Monoclinic Pt3IrSi2 from first principles

Pt3IrSi2 was built from Pt3PdSi2 (Cm; itself made from Pt2Si by substitution) by replacing Pd by Ir.

We optimised the atoms and lattice with plane-wave r2SCAN in our DFT code, keeping the symmetry. For comparison we relaxed it with PBEsol (our DFT code).

Computing times, on virtual CPUs of a shared Intel Xeon server
Method | k-points | One run
r2SCAN (our DFT code) | 11×11×6 | 4.2 min on 1 CPU
r2SCAN (VASP) | 11×11×6 | not given
PBEsol (our DFT code) | 11×11×6 | 2.2 min on 1 CPU
r2SCAN+rVV10 (our DFT code) | 11×11×6 | 2.2 min on 1 CPU
HSE06 (our DFT code) | 9×9×5 | 3 min on 4 CPUs
One run is the wall time to compute the 6-atom cell from scratch, at fixed geometry with those k-points, plus any analysis of its bands, orbitals and charges, which differs between methods.

To within 0.02 Å, the relaxed crystal has the higher symmetry R3m. In a test of crystals so near a higher symmetry, about one in twenty had stopped over 1 meV per atom short of its minimum. The plasma energy is the unscreened one, from the bands' slopes on the Fermi surface, which was sampled on a fine grid of its own, and not on the k-mesh. It is not the plasmon's energy, which is shifted by transitions between bands. Among metals that have been measured, Drude fits to optical data mostly come within 10% of such values for simple and noble metals. They are up to about 40% lower for transition metals and their compounds, and lower still for strongly correlated ones. The mean over directions is a root mean square. Spin-orbit coupling can matter with Ir and Pt: in tests on metals with 5d elements, it lowered the plasma energy by 5% typically and 17% at most. The product ρλ of resistivity and mean free path follows from the Fermi surface alone, which was sampled on a fine grid of its own, and not on the k-mesh. It assumes one mean free path λ for all electrons, and gives neither ρ nor λ by itself. The smaller it is, the less resistivity a thin film's or wire's surfaces add. As a guide to real films it is rough: among metals that have been measured, fits to resistivity against thickness match it for some, and are larger for most, at times tenfold. The mean over directions is a harmonic one. Spin-orbit coupling can matter with Ir and Pt: in tests on W and Pt, it raised ρλ by 10 to 25%.

Monoclinic, Cm (No. 8), with a = 6.935 Å, b = 4.004 Å, c = 6.930 Å, β = 109.5°
Si 2a (0.998, 0, 0.994), 2a (0.502, 0, 0.507)
Ir 2a (0.625, 0, 0.876)
Pt 2a (0.874, 0, 0.622), 2a (0.125, 0, 0.374), 2a (0.376, 0, 0.127)

Property | r2SCAN | PBEsol
Formation energy (eV/atom) | −0.782 | −0.747
Volume per atom (Å³) | 15.12 | 14.98
Drude plasma energy (mean over directions), in eV | 5.92 | 5.87
Resistivity times mean free path, ρλ (mean over directions), in 10⁻¹⁶ Ω m² | 16.5 | 16.2

It has no band gap in r2SCAN, and the states at the Fermi level are mainly Pt d and Ir d. It has none in HSE06 either.

At 0 K, PBEsol finds no imaginary vibration in a supercell of 384 atoms.